Magnetic moments of LaCo9Pt2 (P4/mbm)

The starting structure is that of LaNi9In2 (P4/mbm), with Ni replaced by Co, and In replaced by Pt.

Method
VASP relaxed the atoms and the lattice in PBE, with PBE PAW potentials (Co, La, Pt), a 520 eV cutoff, Gaussian smearing of 0.1 eV and 3×3×6 k-points along the computed cell's own vectors. The spins are collinear and spin–orbit coupling is left out, so no moment has an orbital part. An atom's moment is the part within a sphere round it, so the atoms' moments needn't add up to the cell's. In a test, such moments on V to Ni lay typically 0.2 to 0.4 μB from measured ordered moments.

Computing times, on virtual CPUs of a shared Intel Xeon server
Method | k-points | Work | Runs | Total CPU time
PBE (VASP) | 3×3×6 | 1 cell of 24 atoms, relaxed | 2 | 66 min
A total includes any relaxation, mostly from another method's geometry, and further runs for band edges, spin states, other properties or references, whose cells and meshes can differ.

The PBE formation energy is against the pure elements, each relaxed by the same method, and has no fitted corrections. In a test on known compounds, such values lay typically 0.05 eV per atom from measured enthalpies, and over 0.18 in one case of ten. It doesn't show whether the crystal is stable against other compounds.

Structure
The crystal is tetragonal (P4/mbm). Its 24-atom cell in fractional coordinates:
a, b, c = 8.212, 8.212, 4.791 Å; α, β, γ = 90°, 90°, 90°
Co 0.5 0 0.5
Co 0 0.5 0.5
Co 0.7179 0.5683 0.5
Co 0.2821 0.4317 0.5
Co 0.2179 0.9317 0.5
Co 0.7821 0.0683 0.5
Co 0.4317 0.7179 0.5
Co 0.5683 0.2821 0.5
Co 0.0683 0.2179 0.5
Co 0.9317 0.7821 0.5
Co 0.8227 0.3227 0.7574
Co 0.1773 0.6773 0.7574
Co 0.3227 0.1773 0.7574
Co 0.6773 0.8227 0.7574
Co 0.1773 0.6773 0.2426
Co 0.8227 0.3227 0.2426
Co 0.6773 0.8227 0.2426
Co 0.3227 0.1773 0.2426
La 0.5 0.5 0
La 0 0 0
Pt 0.6203 0.1203 0
Pt 0.3797 0.8797 0
Pt 0.1203 0.3797 0
Pt 0.8797 0.6203 0

Spin moments in μB, in the same order of atoms:
PBE: 1.68 1.68 1.65 1.65 1.65 1.65 1.65 1.65 1.65 1.65 1.66 1.66 1.66 1.66 1.66 1.66 1.66 1.66 −0.19 −0.19 0.32 0.32 0.32 0.32

Results
Property | Method and value
Net spin moment of the 24-atom cell | PBE gives 30.06 μB
Formation energy | PBE gives −0.126 eV/atom
Volume | PBE gives 13.46 Å³ per atom

In PBE the state given has parallel spins, and no gap or one of under 0.1 eV. Its spins started with sizes of 2.5 μB on Co. The crystal was relaxed from a start with parallel spins. No other order was tried, so the true one is left open. The relaxation kept the symmetry of the atoms and their starting spins. Any distortions of under 0.02 Å were then averaged out.